Triclinic CsYIn2I2Br4 from first principles

CsYIn2I2Br4 was derived from CsYIn2Br6 (R3) by replacing 33.3% of the Br by I in an ordered pattern.

Method
Our DFT code relaxed the cell in PBEsol, with our DFT code's soft PAW datasets, plane waves to 420 eV, Gaussian smearing of 0.02 eV. That geometry also served for the hybrid HSE06 (our DFT code). A copy was also relaxed with r2SCAN (our DFT code).

Computing times, on virtual CPUs of a shared AMD EPYC server
Method | k-points | One run
PBEsol (our DFT code) | 4×4×4 | 2 min on 1 CPU
r2SCAN (our DFT code) | 4×4×4 | 1.8 min on 1 CPU
mTASK (VASP) | 4×4×4 | not given
HSE06 (our DFT code) | 2×2×2 | 82 s on 1 CPU
One run is the wall time to compute the 10-atom cell from scratch, at fixed geometry with those k-points, plus any analysis of its bands, orbitals and charges, which differs between methods.

An atom moved by 1.0 Å as the cell relaxed, so its bonds may not be those that it was built with. The cell's proportions changed by 40% as it relaxed. Spin-orbit coupling is left out of the properties listed below, though the crystal holds I. The formation energy's elemental references include the Br2 molecule and the I2 molecule.

Properties
Property | PBEsol | HSE06 | r2SCAN
Band gap (eV) | 2.07 | 2.68 | 2.82
Formation energy (eV/atom) | −1.398 | n/a | −1.579
Volume per atom (Å³) | 38.21 | n/a | 41.04
Bulk modulus (GPa) | 9 | n/a | 8
Harmonic-mean electron mass (m_e) | 0.527 | n/a | 0.648

In PBEsol the gap is indirect; the valence edge is mainly In s and Br p.

Stability
At 0 K, PBEsol finds a vibration that is very soft or unstable.

Structure
The crystal is triclinic (P1). Its primitive cell in POSCAR format:
CsYIn2I2Br4
1.0
3.9745 1.2885 6.741
-5.0105 1.5904 7.2112
-0.2215 -4.5732 7.5307
Br I Y In Cs
4 2 1 2 1
Direct
0.5857 0.2036 0.5043
0.0853 0.4328 0.8499
0.4534 0.867 0.4915
0.9613 0.5185 0.3113
0.4625 0.7687 0.1188
0.555 0.3556 0.9264
0.5177 0.5193 0.5228
0.7827 0.7377 0.6533
0.1148 0.1515 0.2755
0.044 0.0076 0.9086